Monoclinic TiNb2SiGe5 from first principles

This crystal was built from TiNb2Ge6 (C222) by replacing 16.7% of the Ge by Si in an ordered pattern.

Method
The DFT code relaxed the cell in r2SCAN, with the DFT code's soft PAW datasets, plane waves to 500 eV, Gaussian smearing of 0.1 eV. A copy was also relaxed with PBEsol and the machine-learned potential PET-OMat-S.

Computing times, on virtual CPUs of a shared AMD EPYC server
Method | k-points | One run
r2SCAN | 8×8×5 | 2.3 min on 1 CPU
PBEsol | 8×8×5 | 83 s on 1 CPU
r2SCAN+SOC | 8×8×5 | 2.1 min on 4 CPUs
HSE03 | 8×8×5 | 84 s on 8 CPUs
PET-OMat-S | n/a | under 1 s on 1 CPU
One run is the wall time to compute the 9-atom cell from scratch, at fixed geometry with those k-points, plus any analysis of its bands, orbitals and charges, which differs between methods.

The density of states is a broadened average over interpolated bands, and can be 20% or more from the value at the Fermi level itself.

Structure
The crystal is monoclinic (C2). Its primitive cell in POSCAR format:
TiNb2SiGe5
1.0
2.46 -4.272 0.0009
2.46 4.272 0.0009
0.0024 0 6.7419
Ti Si Ge Nb
1 1 5 2
Direct
0.9995 0.0005 0
0.6578 0.3422 0
0.3406 0.6594 0
0.169 0.333 0.3329
0.8302 0.6624 0.3277
0.3376 0.1698 0.6723
0.667 0.831 0.6671
0.9968 0.4984 0.6695
0.5016 0.0032 0.3305

Properties
Property | r2SCAN | PBEsol | PET-OMat-S
Formation energy (eV/atom) | −0.381 | −0.505 | −0.382
Volume per atom (Å³) | 15.74 | 15.46 | 16.09
Bulk modulus (GPa) | 150 | 154 | 135
Density of states within 0.4 eV of E_F (states/eV per atom) | 0.30 | 0.32 | n/a
Shear modulus (GPa) | 120 | 120 | 91
Debye temperature from elasticity (K) | 529 | 529 | 464

It has no band gap in r2SCAN, and the states at the Fermi level are mainly Nb d and Ti d. It has none in HSE03 either.

Stability
At 0 K, PBEsol finds no imaginary vibration at the zone centre. Its r2SCAN energy of mixing from TiNb2Ge6 and TiNb2Si6 in the C222 structure is +11 meV/atom.